Relaxed structures: In2Ga3P3As2

Biaxial strain was applied to In2Ga3P3As2 in the (11-20) plane. Positive strain is tensile. Indices refer to the conventional cell of the ordered crystal (R3m). The atoms and the rest of the lattice relaxed, so that the only stress is the imposed one.

In2Ga3P3As2 (R3m), relaxed in HSE03:
{"group": "R3m", "cell": {"a": 4.049, "c": 49.856}, "sites": [["As", "3a", 0, 0, 0.049], ["As", "3a", 0, 0, 0.6503], ["Ga", "3a", 0, 0, 0.198], ["Ga", "3a", 0, 0, 0.8024], ["Ga", "3a", 0, 0, 0.9999], ["In", "3a", 0, 0, 0.4033], ["In", "3a", 0, 0, 0.5973], ["P", "3a", 0, 0, 0.2454], ["P", "3a", 0, 0, 0.4545], ["P", "3a", 0, 0, 0.8501]]}

In2Ga3P3As2 (R3m), +0.5% biaxial strain in the (11-20) plane, relaxed in r2SCAN:
{"group": "Cm", "cell": {"a": 7.031, "b": 4.027, "c": 16.831, "beta": 98.0}, "sites": [["As", "2a", 0.0493, 0, 0.1465], ["As", "2a", 0.1506, 0.5, 0.9509], ["Ga", "2a", 0.1978, 0, 0.5939], ["Ga", "2a", 0.3027, 0.5, 0.4076], ["Ga", "2a", 0.4996, 0.5, 0.9998], ["In", "2a", 0.0965, 0.5, 0.7921], ["In", "2a", 0.4027, 0, 0.21], ["P", "2a", 0.2454, 0, 0.7357], ["P", "2a", 0.3503, 0.5, 0.55], ["P", "2a", 0.455, 0, 0.3636]]}

In2Ga3P3As2 (R3m), +0.5% biaxial strain in the (11-20) plane, relaxed in PBEsol:
{"group": "Cm", "cell": {"a": 7.009, "b": 4.014, "c": 16.775, "beta": 98.01}, "sites": [["As", "2a", 0.0495, 0, 0.1466], ["As", "2a", 0.1505, 0.5, 0.9507], ["Ga", "2a", 0.1976, 0, 0.5937], ["Ga", "2a", 0.3026, 0.5, 0.4075], ["Ga", "2a", 0.4995, 0.5, 0.9996], ["In", "2a", 0.0964, 0.5, 0.7919], ["In", "2a", 0.403, 0, 0.2104], ["P", "2a", 0.2454, 0, 0.7357], ["P", "2a", 0.3503, 0.5, 0.5501], ["P", "2a", 0.4552, 0, 0.3638]]}

In2Ga3P3As2 (R3m), +0.5% biaxial strain in the (11-20) plane, relaxed in HSE06:
{"group": "Cm", "cell": {"a": 7.039, "b": 4.032, "c": 16.848, "beta": 98.01}, "sites": [["As", "2a", 0.0494, 0, 0.1468], ["As", "2a", 0.1505, 0.5, 0.9507], ["Ga", "2a", 0.1978, 0, 0.594], ["Ga", "2a", 0.3026, 0.5, 0.4074], ["Ga", "2a", 0.4996, 0.5, 0.9998], ["In", "2a", 0.0965, 0.5, 0.792], ["In", "2a", 0.4027, 0, 0.2099], ["P", "2a", 0.2456, 0, 0.7361], ["P", "2a", 0.3503, 0.5, 0.5501], ["P", "2a", 0.4549, 0, 0.3632]]}

In2Ga3P3As2 (R3m), +0.5% biaxial strain in the (11-20) plane, relaxed in HSE03:
{"group": "Cm", "cell": {"a": 7.049, "b": 4.038, "c": 16.866, "beta": 98.01}, "sites": [["As", "2a", 0.0494, 0, 0.1469], ["As", "2a", 0.1505, 0.5, 0.9507], ["Ga", "2a", 0.1978, 0, 0.594], ["Ga", "2a", 0.3026, 0.5, 0.4074], ["Ga", "2a", 0.4996, 0.5, 0.9998], ["In", "2a", 0.0965, 0.5, 0.7919], ["In", "2a", 0.4027, 0, 0.2099], ["P", "2a", 0.2455, 0, 0.7361], ["P", "2a", 0.3503, 0.5, 0.5501], ["P", "2a", 0.4549, 0, 0.3633]]}

In2Ga3P3As2 (R3m), +1% biaxial strain in the (11-20) plane, relaxed in r2SCAN:
{"group": "Cm", "cell": {"a": 7.065, "b": 4.016, "c": 16.915, "beta": 98.0}, "sites": [["As", "2a", 0.0497, 0, 0.1464], ["As", "2a", 0.1509, 0.5, 0.9508], ["Ga", "2a", 0.1977, 0, 0.5941], ["Ga", "2a", 0.3028, 0.5, 0.4078], ["Ga", "2a", 0.4994, 0.5, 0.9999], ["In", "2a", 0.0958, 0.5, 0.7921], ["In", "2a", 0.4022, 0, 0.21], ["P", "2a", 0.2455, 0, 0.7356], ["P", "2a", 0.3505, 0.5, 0.5499], ["P", "2a", 0.4554, 0, 0.3634]]}

In2Ga3P3As2 (R3m), +1% biaxial strain in the (11-20) plane, relaxed in PBEsol:
{"group": "Cm", "cell": {"a": 7.044, "b": 4.002, "c": 16.858, "beta": 98.01}, "sites": [["As", "2a", 0.05, 0, 0.1465], ["As", "2a", 0.1508, 0.5, 0.9505], ["Ga", "2a", 0.1975, 0, 0.5938], ["Ga", "2a", 0.3027, 0.5, 0.4077], ["Ga", "2a", 0.4992, 0.5, 0.9997], ["In", "2a", 0.0956, 0.5, 0.7919], ["In", "2a", 0.4024, 0, 0.2105], ["P", "2a", 0.2455, 0, 0.7356], ["P", "2a", 0.3505, 0.5, 0.55], ["P", "2a", 0.4556, 0, 0.3636]]}

In2Ga3P3As2 (R3m), +1% biaxial strain in the (11-20) plane, relaxed in HSE06:
{"group": "Cm", "cell": {"a": 7.074, "b": 4.021, "c": 16.932, "beta": 98.01}, "sites": [["As", "2a", 0.0498, 0, 0.1468], ["As", "2a", 0.1509, 0.5, 0.9506], ["Ga", "2a", 0.1978, 0, 0.5942], ["Ga", "2a", 0.3027, 0.5, 0.4075], ["Ga", "2a", 0.4994, 0.5, 0.9999], ["In", "2a", 0.0958, 0.5, 0.792], ["In", "2a", 0.4021, 0, 0.21], ["P", "2a", 0.2457, 0, 0.736], ["P", "2a", 0.3505, 0.5, 0.55], ["P", "2a", 0.4553, 0, 0.3631]]}

In2Ga3P3As2 (R3m), +1% biaxial strain in the (11-20) plane, relaxed in HSE03:
{"group": "Cm", "cell": {"a": 7.084, "b": 4.027, "c": 16.95, "beta": 98.01}, "sites": [["As", "2a", 0.0498, 0, 0.1468], ["As", "2a", 0.1508, 0.5, 0.9506], ["Ga", "2a", 0.1978, 0, 0.5941], ["Ga", "2a", 0.3027, 0.5, 0.4076], ["Ga", "2a", 0.4994, 0.5, 0.9999], ["In", "2a", 0.0958, 0.5, 0.792], ["In", "2a", 0.4021, 0, 0.21], ["P", "2a", 0.2457, 0, 0.736], ["P", "2a", 0.3505, 0.5, 0.55], ["P", "2a", 0.4553, 0, 0.3631]]}

In2Ga3P3As2 (R3m), +1.5% biaxial strain in the (11-20) plane, relaxed in r2SCAN:
{"group": "Cm", "cell": {"a": 7.1, "b": 4.005, "c": 16.999, "beta": 98.0}, "sites": [["As", "2a", 0.0501, 0, 0.1464], ["As", "2a", 0.1512, 0.5, 0.9507], ["Ga", "2a", 0.1977, 0, 0.5942], ["Ga", "2a", 0.3029, 0.5, 0.4079], ["Ga", "2a", 0.4992, 0.5, 0.0001], ["In", "2a", 0.0951, 0.5, 0.7922], ["In", "2a", 0.4017, 0, 0.21], ["P", "2a", 0.2457, 0, 0.7355], ["P", "2a", 0.3507, 0.5, 0.5498], ["P", "2a", 0.4557, 0, 0.3633]]}

In2Ga3P3As2 (R3m), +1.5% biaxial strain in the (11-20) plane, relaxed in PBEsol:
{"group": "Cm", "cell": {"a": 7.079, "b": 3.991, "c": 16.942, "beta": 98.01}, "sites": [["As", "2a", 0.0504, 0, 0.1465], ["As", "2a", 0.1511, 0.5, 0.9504], ["Ga", "2a", 0.1975, 0, 0.594], ["Ga", "2a", 0.3029, 0.5, 0.4078], ["Ga", "2a", 0.499, 0.5, 0.9999], ["In", "2a", 0.0949, 0.5, 0.792], ["In", "2a", 0.4019, 0, 0.2106], ["P", "2a", 0.2457, 0, 0.7355], ["P", "2a", 0.3508, 0.5, 0.5499], ["P", "2a", 0.456, 0, 0.3635]]}

In2Ga3P3As2 (R3m), +1.5% biaxial strain in the (11-20) plane, relaxed in HSE06:
{"group": "Cm", "cell": {"a": 7.109, "b": 4.011, "c": 17.016, "beta": 98.01}, "sites": [["As", "2a", 0.0501, 0, 0.1467], ["As", "2a", 0.1511, 0.5, 0.9505], ["Ga", "2a", 0.1978, 0, 0.5943], ["Ga", "2a", 0.3028, 0.5, 0.4077], ["Ga", "2a", 0.4992, 0.5, 0], ["In", "2a", 0.0952, 0.5, 0.7921], ["In", "2a", 0.4016, 0, 0.21], ["P", "2a", 0.2459, 0, 0.7359], ["P", "2a", 0.3508, 0.5, 0.5499], ["P", "2a", 0.4556, 0, 0.363]]}

In2Ga3P3As2 (R3m), +1.5% biaxial strain in the (11-20) plane, relaxed in HSE03:
{"group": "Cm", "cell": {"a": 7.119, "b": 4.016, "c": 17.034, "beta": 98.01}, "sites": [["As", "2a", 0.0501, 0, 0.1468], ["As", "2a", 0.1511, 0.5, 0.9505], ["Ga", "2a", 0.1978, 0, 0.5943], ["Ga", "2a", 0.3028, 0.5, 0.4077], ["Ga", "2a", 0.4992, 0.5, 0], ["In", "2a", 0.0952, 0.5, 0.792], ["In", "2a", 0.4016, 0, 0.21], ["P", "2a", 0.2459, 0, 0.7359], ["P", "2a", 0.3508, 0.5, 0.5499], ["P", "2a", 0.4556, 0, 0.363]]}

In2Ga3P3As2 (R3m), +1.5% biaxial strain in the (11-20) plane, other dimensions held, relaxed in r2SCAN:
{"group": "Cm", "cell": {"a": 7.1, "b": 4.039, "c": 16.999, "beta": 98.0}, "sites": [["As", "2a", 0.0497, 0, 0.1466], ["As", "2a", 0.1508, 0.5, 0.9508], ["Ga", "2a", 0.1979, 0, 0.5942], ["Ga", "2a", 0.3028, 0.5, 0.4078], ["Ga", "2a", 0.4995, 0.5, 0], ["In", "2a", 0.0959, 0.5, 0.792], ["In", "2a", 0.4022, 0, 0.2098], ["P", "2a", 0.2456, 0, 0.7357], ["P", "2a", 0.3504, 0.5, 0.5499], ["P", "2a", 0.4552, 0, 0.3633]]}

In2Ga3P3As2 (R3m), +1.5% biaxial strain in the (11-20) plane, other dimensions held, relaxed in PBEsol:
{"group": "Cm", "cell": {"a": 7.079, "b": 4.027, "c": 16.942, "beta": 98.01}, "sites": [["As", "2a", 0.0499, 0, 0.1467], ["As", "2a", 0.1508, 0.5, 0.9506], ["Ga", "2a", 0.1977, 0, 0.594], ["Ga", "2a", 0.3027, 0.5, 0.4077], ["Ga", "2a", 0.4993, 0.5, 0.9998], ["In", "2a", 0.0958, 0.5, 0.7918], ["In", "2a", 0.4024, 0, 0.2103], ["P", "2a", 0.2456, 0, 0.7357], ["P", "2a", 0.3505, 0.5, 0.55], ["P", "2a", 0.4554, 0, 0.3635]]}

In2Ga3P3As2 (R3m), +1.5% biaxial strain in the (11-20) plane, other dimensions held, relaxed in HSE06:
{"group": "Cm", "cell": {"a": 7.109, "b": 4.044, "c": 17.016, "beta": 98.01}, "sites": [["As", "2a", 0.0497, 0, 0.1469], ["As", "2a", 0.1508, 0.5, 0.9506], ["Ga", "2a", 0.1979, 0, 0.5943], ["Ga", "2a", 0.3027, 0.5, 0.4076], ["Ga", "2a", 0.4995, 0.5, 0], ["In", "2a", 0.0959, 0.5, 0.7919], ["In", "2a", 0.4021, 0, 0.2098], ["P", "2a", 0.2457, 0, 0.7361], ["P", "2a", 0.3505, 0.5, 0.55], ["P", "2a", 0.4551, 0, 0.363]]}

In2Ga3P3As2 (R3m), +1.5% biaxial strain in the (11-20) plane, other dimensions held, relaxed in HSE03:
{"group": "Cm", "cell": {"a": 7.119, "b": 4.049, "c": 17.034, "beta": 98.01}, "sites": [["As", "2a", 0.0498, 0, 0.147], ["As", "2a", 0.1508, 0.5, 0.9506], ["Ga", "2a", 0.1979, 0, 0.5943], ["Ga", "2a", 0.3027, 0.5, 0.4076], ["Ga", "2a", 0.4995, 0.5, 0], ["In", "2a", 0.0959, 0.5, 0.7918], ["In", "2a", 0.4021, 0, 0.2098], ["P", "2a", 0.2457, 0, 0.7361], ["P", "2a", 0.3505, 0.5, 0.55], ["P", "2a", 0.4551, 0, 0.363]]}
